Relaxed structures: Li2MoO4

In Li2MoO4, every O atom was replaced by S or Se. Each began in the structure of Li2MoO4, and the atoms and the lattice relaxed within its symmetry.

Li2MoO4 (Fd-3m), relaxed in PBEsol+U (VASP):
{"group": "Fd-3m", "origin": 2, "cell": {"a": 8.393}, "sites": [["Li", "16c", 0, 0, 0], ["Mo", "8b", 0.125, 0.125, 0.625], ["O", "32e", 0.0032, 0.0032, 0.7468]]}

Li2MoO4 (Fd-3m), relaxed in B3PW91 (VASP):
{"group": "Fd-3m", "origin": 2, "cell": {"a": 8.474}, "sites": [["Li", "16c", 0, 0, 0], ["Mo", "8b", 0.125, 0.125, 0.625], ["O", "32e", 0.0046, 0.0046, 0.7454]]}

Li2MoO4 (Fd-3m), relaxed in vdW-DF-C09 (SIESTA):
{"group": "Fd-3m", "origin": 2, "cell": {"a": 8.421}, "sites": [["Li", "16c", 0, 0, 0], ["Mo", "8b", 0.125, 0.125, 0.625], ["O", "32e", 0.0023, 0.0023, 0.7477]]}

Li2MoS4 (Fd-3m), relaxed in r2SCAN (VASP):
{"group": "Fd-3m", "origin": 2, "cell": {"a": 10.409}, "sites": [["Li", "16c", 0, 0, 0], ["Mo", "8b", 0.125, 0.125, 0.625], ["S", "32e", 0.0033, 0.0033, 0.7467]]}

Li2MoS4 (Fd-3m), relaxed in B3PW91 (VASP):
{"group": "Fd-3m", "origin": 2, "cell": {"a": 10.472}, "sites": [["Li", "16c", 0, 0, 0], ["Mo", "8b", 0.125, 0.125, 0.625], ["S", "32e", 0.0046, 0.0046, 0.7454]]}

Li2MoS4 (Fd-3m), relaxed in HSE06 (VASP):
{"group": "Fd-3m", "origin": 2, "cell": {"a": 10.414}, "sites": [["Li", "16c", 0, 0, 0], ["Mo", "8b", 0.125, 0.125, 0.625], ["S", "32e", 0.0042, 0.0042, 0.7458]]}

Li2MoSe4 (Fd-3m), relaxed in PBEsol+U (VASP):
{"group": "Fd-3m", "origin": 2, "cell": {"a": 10.823}, "sites": [["Li", "16c", 0, 0, 0], ["Mo", "8b", 0.125, 0.125, 0.625], ["Se", "32e", 0.0013, 0.0013, 0.7487]]}

Li2MoSe4 (Fd-3m), relaxed in r2SCAN (VASP):
{"group": "Fd-3m", "origin": 2, "cell": {"a": 10.946}, "sites": [["Li", "16c", 0, 0, 0], ["Mo", "8b", 0.125, 0.125, 0.625], ["Se", "32e", 0.0027, 0.0027, 0.7473]]}

Li2MoSe4 (Fd-3m), relaxed in B3PW91 (VASP):
{"group": "Fd-3m", "origin": 2, "cell": {"a": 10.992}, "sites": [["Li", "16c", 0, 0, 0], ["Mo", "8b", 0.125, 0.125, 0.625], ["Se", "32e", 0.0037, 0.0037, 0.7463]]}

Li2MoSe4 (Fd-3m), relaxed in HSE06 (VASP):
{"group": "Fd-3m", "origin": 2, "cell": {"a": 10.929}, "sites": [["Li", "16c", 0, 0, 0], ["Mo", "8b", 0.125, 0.125, 0.625], ["Se", "32e", 0.0033, 0.0033, 0.7467]]}

Li2MoSe4 (Fd-3m), relaxed in vdW-DF-C09 (SIESTA):
{"group": "Fd-3m", "origin": 2, "cell": {"a": 10.875}, "sites": [["Li", "16c", 0, 0, 0], ["Mo", "8b", 0.125, 0.125, 0.625], ["Se", "32e", 0.0013, 0.0013, 0.7487]]}
